Relaxed structures: GeSi2C3

The amount of Al in GeSi2C3 was varied, by putting it in place of one Si atom (site 3 of 4) in cells of 48 and 12 atoms. In each cell the atoms and the lattice relaxed.

Al substituting for Si (site 3 of 4) in GeSi2C3 (P3m1), 6.25% Al, relaxed in PBE (GPAW):
{"group": "P3m1", "cell": {"a": 6.317, "c": 15.551}, "sites": [["Al", "1a", 0, 0, 0.1695], ["C", "1a", 0, 0, 0.0427], ["C", "1a", 0, 0, 0.7113], ["C", "1b", "1/3", "2/3", 0.3756], ["C", "1b", "1/3", "2/3", 0.8714], ["C", "1c", "2/3", "1/3", 0.2099], ["C", "1c", "2/3", "1/3", 0.5356], ["C", "3d", 0.0003, 0.5001, 0.7106], ["C", "3d", 0.1663, 0.3327, 0.536], ["C", "3d", 0.173, 0.346, 0.2121], ["C", "3d", 0.3334, 0.1667, 0.3729], ["C", "3d", 0.3349, 0.1674, 0.8708], ["C", "3d", 0.5001, 0.0002, 0.0481], ["Ge", "1b", "1/3", "2/3", 0.0015], ["Ge", "1c", "2/3", "1/3", 0.6647], ["Ge", "3d", 0.1664, 0.3328, 0.6648], ["Ge", "3d", 0.3331, 0.1666, 0.0006], ["Si", "1a", 0, 0, 0.8328], ["Si", "1b", "1/3", "2/3", 0.4969], ["Si", "1c", "2/3", "1/3", 0.3325], ["Si", "3d", 0.0023, 0.5012, 0.1705], ["Si", "3d", 0.1678, 0.3356, 0.3327], ["Si", "3d", 0.3334, 0.1667, 0.4957], ["Si", "3d", 0.5002, 0.0003, 0.832]]}

Al substituting for Si (site 3 of 4) in GeSi2C3 (P3m1), 25% Al, spin-polarized, relaxed in PBE (GPAW):
12
Lattice="-3.1646 0 0 1.5823 0 -2.7406 0 -15.825 0" pbc="T T T"
Ge 0 -15.749 -1.827
C 0 -13.72 -1.827
Si 0 -7.894 -1.827
C 0 -5.991 -1.827
Si -1.582 -13.124 -0.914
C -1.582 -11.232 -0.914
Al -1.582 -2.641 -0.914
C -1.582 -0.637 -0.914
Ge 0 -10.519 0
C 0 -8.513 0
Si 0 -5.341 0
C 0 -3.485 0
